Relaxed structures: In4TeSe2S

In In4TeSe2S, one S atom in 4 was replaced by P, Br or Bi. All runs used one cell of 32 atoms, in which the atoms and the lattice relaxed.

In4TeSe2S (P3m1), relaxed in PBE+D3(BJ):
{"group": "P3m1", "cell": {"a": 4.069, "c": 16.89}, "sites": [["In", "1a", 0, 0, 0.1609], ["In", "1a", 0, 0, 0.3263], ["In", "1c", "2/3", "1/3", 0.6803], ["In", "1c", "2/3", "1/3", 0.8454], ["S", "1a", 0, 0, 0.909], ["Se", "1c", "2/3", "1/3", 0.0865], ["Se", "1c", "2/3", "1/3", 0.4018], ["Te", "1a", 0, 0, 0.5898]]}

P substituting for S in In4TeSe2S (P3m1), 1 in 4, spin-polarized, relaxed in PBE+D3(BJ):
{"group": "P3m1", "cell": {"a": 8.166, "c": 16.694}, "sites": [["In", "1a", 0, 0, 0.673], ["In", "1a", 0, 0, 0.8403], ["In", "1b", "1/3", "2/3", 0.1547], ["In", "1b", "1/3", "2/3", 0.3219], ["In", "3d", 0.3202, 0.1601, 0.1506], ["In", "3d", 0.335, 0.1675, 0.3186], ["In", "3d", 0.5001, 0.0002, 0.6732], ["In", "3d", 0.5001, 0.0002, 0.8409], ["P", "1a", 0, 0, 0.0811], ["S", "3d", 0.5003, 0.0005, 0.0939], ["Se", "1b", "1/3", "2/3", 0.5978], ["Se", "1b", "1/3", "2/3", 0.9152], ["Se", "3d", 0.3326, 0.1663, 0.915], ["Se", "3d", 0.3334, 0.1667, 0.5976], ["Te", "1a", 0, 0, 0.41], ["Te", "3d", 0.5009, 0.0017, 0.412]]}

Br substituting for S in In4TeSe2S (P3m1), 1 in 4, spin-polarized, relaxed in PBE+D3(BJ):
{"group": "P3m1", "cell": {"a": 8.21, "c": 16.818}, "sites": [["Br", "1a", 0, 0, 0.0885], ["In", "1a", 0, 0, 0.6707], ["In", "1a", 0, 0, 0.8369], ["In", "1b", "1/3", "2/3", 0.1516], ["In", "1b", "1/3", "2/3", 0.3184], ["In", "3d", 0.0003, 0.5002, 0.6718], ["In", "3d", 0.0009, 0.5004, 0.8385], ["In", "3d", 0.3355, 0.1678, 0.3252], ["In", "3d", 0.3654, 0.1827, 0.1589], ["S", "3d", 0.0007, 0.5004, 0.0873], ["Se", "1b", "1/3", "2/3", 0.5968], ["Se", "1b", "1/3", "2/3", 0.9136], ["Se", "3d", 0.3323, 0.1662, 0.9118], ["Se", "3d", 0.3336, 0.1668, 0.5968], ["Te", "1a", 0, 0, 0.4132], ["Te", "3d", 0.0062, 0.5031, 0.4132]]}

Bi substituting for S in In4TeSe2S (P3m1), 1 in 4, spin-polarized, relaxed in PBE+D3(BJ):
{"group": "P3m1", "cell": {"a": 8.244, "c": 16.925}, "sites": [["Bi", "1a", 0, 0, 0.0656], ["In", "1a", 0, 0, 0.6674], ["In", "1a", 0, 0, 0.8321], ["In", "1b", "1/3", "2/3", 0.1607], ["In", "1b", "1/3", "2/3", 0.3259], ["In", "3d", 0.0005, 0.5003, 0.6707], ["In", "3d", 0.0018, 0.5009, 0.8365], ["In", "3d", 0.3327, 0.1663, 0.1585], ["In", "3d", 0.3374, 0.1687, 0.3242], ["S", "3d", 0.0002, 0.5001, 0.1012], ["Se", "1b", "1/3", "2/3", 0.5974], ["Se", "1b", "1/3", "2/3", 0.9107], ["Se", "3d", 0.3313, 0.1657, 0.9073], ["Se", "3d", 0.3354, 0.1677, 0.5968], ["Te", "1a", 0, 0, 0.4107], ["Te", "3d", 0, 0.5, 0.4148]]}
